Relaxed structures: Mg3CdZn2O6

In Mg3CdZn2O6, every O atom was replaced by S or Te. Each began in the structure of Mg3CdZn2O6, and the atoms and the lattice relaxed within its symmetry.

Mg3CdZn2O6 (Pm), relaxed in vdW-DF-cx (SIESTA):
{"group": "Pm", "cell": {"a": 5.748, "b": 3.31, "c": 8.111, "beta": 90.15}, "sites": [["Cd", "1b", 0.1657, 0.5, 0.3308], ["Mg", "1a", 0.6694, 0, 0.336], ["Mg", "1a", 0.9932, 0, 0.9901], ["Mg", "1b", 0.5028, 0.5, 0.0015], ["O", "1a", 0.3593, 0, 0.4349], ["O", "1a", 0.6674, 0, 0.0863], ["O", "1a", 0.9973, 0, 0.7429], ["O", "1b", 0.164, 0.5, 0.0589], ["O", "1b", 0.5039, 0.5, 0.7562], ["O", "1b", 0.8118, 0.5, 0.4211], ["Zn", "1a", 0.3362, 0, 0.6766], ["Zn", "1b", 0.829, 0.5, 0.6647]]}

Mg3CdZn2S6 (Pm), relaxed in PBE (VASP):
{"group": "Pm", "cell": {"a": 6.907, "b": 3.995, "c": 9.813, "beta": 90.07}, "sites": [["Cd", "1b", 0.1656, 0.5, 0.3345], ["Mg", "1a", 0.668, 0, 0.3367], ["Mg", "1a", 0.9975, 0, 0.9924], ["Mg", "1b", 0.5027, 0.5, 0.9968], ["S", "1a", 0.3433, 0, 0.4311], ["S", "1a", 0.6674, 0, 0.085], ["S", "1a", 0.9988, 0, 0.7407], ["S", "1b", 0.1661, 0.5, 0.0738], ["S", "1b", 0.5009, 0.5, 0.7455], ["S", "1b", 0.8236, 0.5, 0.4265], ["Zn", "1a", 0.3342, 0, 0.6706], ["Zn", "1b", 0.8319, 0.5, 0.6664]]}

Mg3CdZn2S6 (Pm), relaxed in vdW-DF-cx (SIESTA):
{"group": "Pm", "cell": {"a": 6.893, "b": 3.99, "c": 9.809, "beta": 90.11}, "sites": [["Cd", "1b", 0.1649, 0.5, 0.336], ["Mg", "1a", 0.6674, 0, 0.3366], ["Mg", "1a", 0.9987, 0, 0.9929], ["Mg", "1b", 0.5023, 0.5, 0.9952], ["S", "1a", 0.3406, 0, 0.4305], ["S", "1a", 0.6673, 0, 0.0847], ["S", "1a", 0.9994, 0, 0.7403], ["S", "1b", 0.1667, 0.5, 0.0768], ["S", "1b", 0.5008, 0.5, 0.7432], ["S", "1b", 0.8249, 0.5, 0.4272], ["Zn", "1a", 0.3338, 0, 0.6697], ["Zn", "1b", 0.8333, 0.5, 0.6669]]}
